Relaxed structures: GdY2N3

Films of GdY2N3 with (11-20) faces were cut to different thicknesses. Each has the bulk's composition, and bare surfaces. Indices refer to the conventional cell of the ordered crystal (P-3m1). On the cubic axes of the simpler crystal in which Y and Gd aren't told apart, (11-20) is of the type {110}. The in-plane lattice was held at the bulk's, and all atoms relaxed.

The (11-20) surface of GdY2N3 (P-3m1), 3.4 Å film, spin-polarized, relaxed in PBEsol (VASP):
12
Lattice="8.4522 0 0 0 5.9744 0 0 0 14.7247" pbc="T T F"
Y 5.636 1.006 6.648
Gd 0 2.987 6.571
Y 2.816 4.968 6.648
N 1.405 0.953 6.824
N 4.226 2.987 6.803
N 7.047 5.022 6.824
N 4.226 0 7.921
N 7.047 2.035 7.901
N 1.405 3.94 7.901
Y 2.816 1.981 8.077
Y 5.636 3.993 8.077
Gd 0 0 8.153

The (11-20) surface of GdY2N3 (P-3m1), 5.2 Å film, spin-polarized, relaxed in PBEsol (VASP):
18
Lattice="8.4522 0 0 0 5.9744 0 0 0 16.4494" pbc="T T F"
Y 5.624 1.013 6.603
Gd 0 2.987 6.556
N 4.226 2.987 6.647
Y 2.828 4.961 6.603
N 1.424 0.969 6.652
N 7.029 5.005 6.652
Gd 0 0 8.225
N 4.226 0 8.225
Y 2.823 1.983 8.225
N 7.032 2.009 8.225
N 1.42 3.965 8.225
Y 5.629 3.991 8.225
N 1.424 0.969 9.798
Y 5.624 1.013 9.846
N 4.226 2.987 9.802
Y 2.828 4.961 9.846
N 7.029 5.005 9.798
Gd 0 2.987 9.893

The (11-20) surface of GdY2N3 (P-3m1), 6.9 Å film, spin-polarized, relaxed in PBEsol (VASP):
24
Lattice="8.4522 0 0 0 5.9744 0 0 0 18.1741" pbc="T T F"
Gd 0 2.987 6.545
Y 5.625 0.994 6.613
Y 2.827 4.981 6.613
N 1.433 0.963 6.733
N 4.226 2.987 6.735
N 7.019 5.012 6.733
N 4.226 0 8.045
N 7.043 2.012 7.992
N 1.41 3.963 7.992
Gd 0 0 8.136
Y 2.824 1.994 8.12
Y 5.628 3.981 8.12
Gd 0 2.987 10.038
Y 5.628 0.993 10.054
N 4.226 2.987 10.129
Y 2.824 4.981 10.054
N 1.41 0.975 10.182
N 7.043 4.999 10.182
N 4.226 0 11.439
N 7.019 2.025 11.441
N 1.433 3.95 11.441
Gd 0 0 11.629
Y 2.827 1.993 11.561
Y 5.625 3.981 11.561
